Relaxed structures: Hf2PtSi2

One point defect at a time was put into Hf2PtSi2: Pt-on-Hf antisite; Pt vacancy. The perfect cell has 40 atoms. Its lattice was held, and the atoms relaxed.

Hf2PtSi2 (P4/mbm), relaxed in r2SCAN+D3(BJ)-ATM:
{"group": "P4/mbm", "cell": {"a": 6.33, "c": 4.04}, "sites": [["Hf", "4g", 0.1707, 0.3293, 0], ["Pt", "2b", 0, 0, 0.5], ["Si", "4h", 0.13, 0.63, 0.5]]}

A neutral Pt-on-Hf antisite in Hf2PtSi2 (P4/mbm), 40-atom cell, relaxed in r2SCAN (doubtful: the result may have an error that comes from the set-up or the analysis):
{"group": "Imm2", "cell": {"a": 8.973, "b": 16.223, "c": 8.973}, "sites": [["Hf", "2a", 0, 0, 0.3385], ["Hf", "2b", 0, 0.5, 0.3286], ["Hf", "2b", 0, 0.5, 0.6693], ["Hf", "4c", 0.1726, 0.5, 0.0021], ["Hf", "4c", 0.1737, 0, 0.9976], ["Hf", "4d", 0, 0.246, 0.3316], ["Hf", "4d", 0, 0.2533, 0.669], ["Hf", "8e", 0.1704, 0.2505, 0.9971], ["Pt", "2a", 0, 0, 0.709], ["Pt", "8e", 0.2442, 0.369, 0.2517], ["Pt", "8e", 0.2475, 0.1249, 0.2455], ["Si", "4d", 0, 0.1221, 0.1247], ["Si", "4d", 0, 0.1235, 0.8587], ["Si", "4d", 0, 0.374, 0.1297], ["Si", "4d", 0, 0.3767, 0.8691], ["Si", "8e", 0.1299, 0.3748, 0.4994], ["Si", "8e", 0.131, 0.1219, 0.5037]]}

A neutral Pt-on-Hf antisite in Hf2PtSi2 (P4/mbm), 40-atom cell, relaxed in PBEsol (doubtful: the result may have an error that comes from the set-up or the analysis):
{"group": "Imm2", "cell": {"a": 8.935, "b": 16.15, "c": 8.935}, "sites": [["Hf", "2a", 0, 0, 0.3373], ["Hf", "2b", 0, 0.5, 0.329], ["Hf", "2b", 0, 0.5, 0.6691], ["Hf", "4c", 0.1723, 0.5, 0.0029], ["Hf", "4c", 0.1731, 0, 0.9964], ["Hf", "4d", 0, 0.2457, 0.3323], ["Hf", "4d", 0, 0.2532, 0.6692], ["Hf", "8e", 0.17, 0.2506, 0.9976], ["Pt", "2a", 0, 0, 0.699], ["Pt", "8e", 0.2447, 0.3693, 0.2522], ["Pt", "8e", 0.2476, 0.1248, 0.2463], ["Si", "4d", 0, 0.1221, 0.125], ["Si", "4d", 0, 0.1229, 0.8574], ["Si", "4d", 0, 0.3739, 0.1309], ["Si", "4d", 0, 0.3767, 0.8689], ["Si", "8e", 0.1305, 0.3748, 0.4999], ["Si", "8e", 0.1315, 0.1219, 0.5039]]}

A neutral Pt-on-Hf antisite in Hf2PtSi2 (P4/mbm), 40-atom cell, relaxed in r2SCAN+D3(BJ)-ATM (doubtful: the result may have an error that comes from the set-up or the analysis):
{"group": "Imm2", "cell": {"a": 8.952, "b": 16.162, "c": 8.952}, "sites": [["Hf", "2a", 0, 0, 0.3379], ["Hf", "2b", 0, 0.5, 0.3286], ["Hf", "2b", 0, 0.5, 0.6694], ["Hf", "4c", 0.1726, 0.5, 0.0023], ["Hf", "4c", 0.1736, 0, 0.9973], ["Hf", "4d", 0, 0.246, 0.3316], ["Hf", "4d", 0, 0.2533, 0.6692], ["Hf", "8e", 0.1704, 0.2505, 0.9973], ["Pt", "2a", 0, 0, 0.7057], ["Pt", "8e", 0.2445, 0.3692, 0.2518], ["Pt", "8e", 0.2475, 0.1249, 0.2458], ["Si", "4d", 0, 0.1221, 0.1246], ["Si", "4d", 0, 0.1233, 0.8587], ["Si", "4d", 0, 0.3741, 0.1299], ["Si", "4d", 0, 0.3767, 0.8693], ["Si", "8e", 0.1298, 0.3749, 0.4996], ["Si", "8e", 0.1309, 0.1219, 0.5038]]}

A neutral Pt vacancy in Hf2PtSi2 (P4/mbm), 40-atom cell, relaxed in r2SCAN:
{"group": "I4/m", "cell": {"a": 8.973, "c": 16.223}, "sites": [["Hf", "16i", 0.0787, 0.2514, 0.3755], ["Hf", "16i", 0.079, 0.25, 0.1244], ["Pt", "2b", 0, 0, 0.5], ["Pt", "4c", 0, 0.5, 0], ["Pt", "4d", 0, 0.5, 0.25], ["Pt", "4e", 0, 0, 0.246], ["Si", "8h", 0.1151, 0.7604, 0], ["Si", "8h", 0.122, 0.7496, 0.5], ["Si", "16i", 0.1197, 0.7498, 0.2503]]}

A neutral Pt vacancy in Hf2PtSi2 (P4/mbm), 40-atom cell, relaxed in PBEsol:
{"group": "I4/m", "cell": {"a": 8.935, "c": 16.15}, "sites": [["Hf", "16i", 0.0792, 0.2519, 0.3758], ["Hf", "16i", 0.0793, 0.2497, 0.1248], ["Pt", "2b", 0, 0, 0.5], ["Pt", "4c", 0, 0.5, 0], ["Pt", "4d", 0, 0.5, 0.25], ["Pt", "4e", 0, 0, 0.2471], ["Si", "8h", 0.1131, 0.7625, 0], ["Si", "8h", 0.1219, 0.7494, 0.5], ["Si", "16i", 0.1189, 0.7499, 0.2505]]}

A neutral Pt vacancy in Hf2PtSi2 (P4/mbm), 40-atom cell, relaxed in r2SCAN+D3(BJ)-ATM:
{"group": "I4/m", "cell": {"a": 8.952, "c": 16.162}, "sites": [["Hf", "16i", 0.0787, 0.2514, 0.3755], ["Hf", "16i", 0.079, 0.2498, 0.1244], ["Pt", "2b", 0, 0, 0.5], ["Pt", "4c", 0, 0.5, 0], ["Pt", "4d", 0, 0.5, 0.25], ["Pt", "4e", 0, 0, 0.2463], ["Si", "8h", 0.1149, 0.7609, 0], ["Si", "8h", 0.1222, 0.7496, 0.5], ["Si", "16i", 0.1197, 0.7498, 0.2503]]}
